Relaxed structures: SiGe3S8

In SiGe3S8, a fraction x of the Ge atoms was replaced by Sn. Every composition used one cell of 12 atoms with 3 of these sites, and the atoms and the lattice relaxed.

Sn3SiS8 (C2), relaxed in PBE (GPAW):
{"group": "C2", "cell": {"a": 8.795, "b": 8.712, "c": 8.77, "beta": 90.3}, "sites": [["S", "4c", 0.0076, 0.2115, 0.2517], ["S", "4c", 0.0118, 0.7809, 0.2135], ["S", "4c", 0.2003, 0.5185, 0.9917], ["S", "4c", 0.2235, 0.4968, 0.4899], ["Si", "2a", 0, 0.6636, 0], ["Sn", "2b", 0, 0.3294, 0.5], ["Sn", "4c", 0.1714, 0.9958, 0.7637]]}
